SrGd2NiO5 (Immm)

This crystal was modelled from BaGd2NiO5 (Immm) by replacing Ba by Sr.

Method
The geometry is from PBEsol (VASP, 520 eV cutoff) under symmetry constraints. Values from the machine-learned potential PET-OMat-S follow a separate relaxation.

Computing times, on virtual CPUs of a shared Intel Xeon server
Method | k-points | One run
PBEsol (VASP) | 9×9×9 | not given
PET-OMat-S | n/a | under 1 s on 1 CPU
PBEsol+DMFT (w2dynamics) | 10×10×10 | 45 min on 8 CPUs
One run is the wall time to compute the 9-atom cell from scratch, at fixed geometry with those k-points, plus any analysis of its bands, orbitals and charges, which differs between methods. DMFT's k-points and times are for primitive cells, which can have fewer atoms, and one run covers its bands and all the iterations of its loop.

A machine-learned potential finds that this structure, once disturbed, distorts and gains at least 13 meV per atom. PBEsol often misses the gap of magnetic compounds like this one. PBEsol: Without U the 4f levels lie too near the Fermi level. The density of states is a broadened average over interpolated bands, and can be 20% or more from the value at the Fermi level itself. The spins were started parallel, and another order may lie lower.

Properties
Property | Method and value
Formation energy (eV/atom) | PBEsol gives −2.740
Spin moment per atom (μB) | PBEsol gives 1.68
Volume per atom (Å³) | PBEsol gives 13.20, PET-OMat-S gives 13.96
Bulk modulus (GPa) | PET-OMat-S gives 125
Density of states at E_F (states/eV per atom) | PBEsol gives 0.30

It has no band gap in PBEsol, and the states at the Fermi level are mainly Ni d. Dynamical mean-field theory (PBEsol+DMFT in w2dynamics; U = 8.9 eV and J = 0.93 eV on Ni d; a static U of 8 eV on O p; no 4f states) describes the paramagnet at 600 K. Such results depend on U and J, and a gap is typically 0.6 eV off. The paramagnet is an insulator, whose states are 53% Ni d just below the gap and 1% just above. It has a gap of about 2.1 eV and unscreened d moments of up to 1.8 μB.

Stability
At 0 K, PET-OMat-S finds it unstable, with imaginary vibration at the zone centre (down to 70i cm⁻¹).

Structure
The crystal is orthorhombic (Immm). Its primitive cell in extended XYZ format, in Å:
9
Lattice="-3.7018 0 0 0 5.6811 0 1.8509 -2.8406 -5.6503" pbc="T T T"
O 0 2.841 0
O -1.851 4.24 -1.615
O 0 -1.4 -4.035
O -1.851 1.441 -1.615
O 0 1.4 -4.035
Ni -1.851 2.841 0
Sr 0 0 0
Gd 0 2.841 -2.275
Gd -1.851 0 -3.375